Crystal record: Li2MgFeF7 (Ima2)

The starting structure is that of Na2MgAlF7 (Ima2), with Al replaced by Fe, and Na replaced by Li.

Method
VASP relaxed the atoms and the lattice in PBE+U, with PBE PAW potentials (Li_sv, F, Mg, Fe_pv), a 520 eV cutoff, Gaussian smearing of 0.05 eV, U = 5.3 eV on Fe d and 4×4×4 k-points along the computed cell's own vectors. r2SCAN was run once at that geometry, with no U, from the same starting spins. The spins are collinear and spin–orbit coupling is left out, so no moment has an orbital part. An atom's moment is the part within a sphere round it, so the atoms' moments needn't add up to the cell's. In a test, such moments on V to Ni lay typically 0.2 to 0.4 μB from measured ordered moments. In a test, a search of spin orders like the one below ended with antiparallel spins for three in four known antiferromagnets, and with parallel ones for seven in eight ferromagnets.

Computing times, on virtual CPUs of a shared Intel Xeon server
Method | k-points | Work | Runs | Total CPU time
PBE+U (VASP) | 4×4×4 | 1 cell of 22 atoms, relaxed | 3 | 72 min
r2SCAN (VASP) | 4×4×4 | 1 cell of 22 atoms, fixed geometry | 1 | 67 min
A total includes any relaxation, mostly from another method's geometry, and further runs for band edges, spin states, other properties or references, whose cells and meshes can differ.

The atoms moved far, or the cell changed much in shape, as it relaxed. So its bonds may not be those of the starting structure. The PBE+U formation energy is against the pure elements, each relaxed by the same method but with no U on Fe. It includes the fitted corrections of Wang et al. (2021) that the Materials Project uses: −0.462 eV for each F and −2.256 eV for each Fe. In a test on known compounds, such values lay typically 0.05 eV per atom from measured enthalpies, and over 0.18 in one case of ten. It doesn't show whether the crystal is stable against other compounds.

Structure
The crystal is orthorhombic (Ima2). Its 22-atom cell in JSON:
{"lattice_angstrom": [[-5.2946, 3.4079, 3.7532], [5.2946, -3.4079, 3.7532], [5.2946, 3.4079, -3.7532]], "species": ["Li", "Li", "Li", "Li", "F", "F", "F", "F", "F", "F", "F", "F", "F", "F", "F", "F", "F", "F", "Mg", "Mg", "Fe", "Fe"], "fractional": [[0.9901, 0.094, 0.3961], [0.6979, 0.594, 0.6039], [0.9858, 0.9858, 0.0], [0.9858, 0.4858, 0.5], [0.5046, 0.9443, 0.3154], [0.6289, 0.1893, 0.6846], [0.6289, 0.4443, 0.9396], [0.5046, 0.6893, 0.0604], [0.1327, 0.5745, 0.3283], [0.2462, 0.8044, 0.6717], [0.2462, 0.0745, 0.9418], [0.1327, 0.3044, 0.0582], [0.0098, 0.6317, 0.8781], [0.7537, 0.1317, 0.1219], [0.6584, 0.4632, 0.3457], [0.1175, 0.3127, 0.6543], [0.1175, 0.9632, 0.3048], [0.6584, 0.8127, 0.6952], [0.8887, 0.3845, 0.0042], [0.3803, 0.8845, 0.9958], [0.3906, 0.3906, 0.0], [0.3906, 0.8906, 0.5]]}

Spin moments in μB, in the same order of atoms:
PBE+U: 0.00 0.00 0.00 0.00 0.09 0.09 0.09 0.09 0.06 0.06 0.06 0.06 0.00 0.00 0.07 0.07 0.07 0.07 0.00 0.00 4.44 4.44
r2SCAN: 0.00 0.00 0.00 0.00 0.12 0.12 0.12 0.12 0.08 0.08 0.08 0.08 0.00 0.00 0.09 0.09 0.09 0.09 0.00 0.00 4.31 4.31

Results
Property | Method and value
Net spin moment of the 22-atom cell | PBE+U gives 10.00 μB, r2SCAN gives 10.00 μB
Formation energy | PBE+U gives −3.168 eV/atom
Volume | PBE+U gives 12.31 Å³ per atom

In PBE+U the state given has parallel spins, and a gap at the computed k-points. Its spins started with sizes of 5 μB on Fe. The crystal was first relaxed from a start with parallel spins, and one other pattern of signs was then tried at that geometry. The first state is the one given. The other had antiparallel spins that cancel, and lay within 1 meV per atom of Fe of it, above or below. So small a difference leaves the true order open. The relaxation kept the symmetry of the atoms and their starting spins. Any distortions of under 0.02 Å were then averaged out.